Relaxed structures: BaTa2O6

In BaTa2O6, every Ba atom was replaced by Ca or Sr. Each began in the structure of BaTa2O6, and the atoms and the lattice relaxed within its symmetry.

BaTa2O6 (P-31m), relaxed in MS2 (GPAW):
{"group": "P-31m", "cell": {"a": 5.345, "c": 5.716}, "sites": [["Ba", "1a", 0, 0, 0], ["O", "6k", 0, 0.395, 0.3031], ["Ta", "2d", "1/3", "2/3", 0.5]]}

CaTa2O6 (P-31m), relaxed in r2SCAN (VASP):
{"group": "P-31m", "cell": {"a": 5.289, "c": 4.966}, "sites": [["Ca", "1a", 0, 0, 0], ["O", "6k", 0, 0.37, 0.2829], ["Ta", "2d", "1/3", "2/3", 0.5]]}

CaTa2O6 (P-31m), relaxed in LDA (GPAW):
{"group": "P-31m", "cell": {"a": 5.221, "c": 4.836}, "sites": [["Ca", "1a", 0, 0, 0], ["O", "6k", 0, 0.3685, 0.2794], ["Ta", "2d", "1/3", "2/3", 0.5]]}

SrTa2O6 (P-31m), relaxed in LDA (GPAW):
{"group": "P-31m", "cell": {"a": 5.257, "c": 5.176}, "sites": [["O", "6k", 0, 0.3801, 0.29], ["Sr", "1a", 0, 0, 0], ["Ta", "2d", "1/3", "2/3", 0.5]]}

SrTa2O6 (P-31m), relaxed in MS2 (GPAW):
{"group": "P-31m", "cell": {"a": 5.307, "c": 5.339}, "sites": [["O", "6k", 0, 0.3815, 0.2933], ["Sr", "1a", 0, 0, 0], ["Ta", "2d", "1/3", "2/3", 0.5]]}

SrTa2O6 (P-31m), held on the lattice of BaTa2O6, relaxed in r2SCAN (VASP):
{"group": "P-31m", "cell": {"a": 5.361, "c": 5.675}, "sites": [["O", "6k", 0, 0.3822, 0.3053], ["Sr", "1a", 0, 0, 0], ["Ta", "2d", "1/3", "2/3", 0.5]]}

SrTa2O6 (P-31m), held on the lattice of BaTa2O6, relaxed in PBEsol (VASP):
{"group": "P-31m", "cell": {"a": 5.34, "c": 5.626}, "sites": [["O", "6k", 0, 0.3804, 0.3035], ["Sr", "1a", 0, 0, 0], ["Ta", "2d", "1/3", "2/3", 0.5]]}

SrTa2O6 (P-31m), held on the lattice of BaTa2O6, relaxed in LDA (GPAW):
{"group": "P-31m", "cell": {"a": 5.293, "c": 5.555}, "sites": [["O", "6k", 0, 0.3797, 0.3033], ["Sr", "1a", 0, 0, 0], ["Ta", "2d", "1/3", "2/3", 0.5]]}
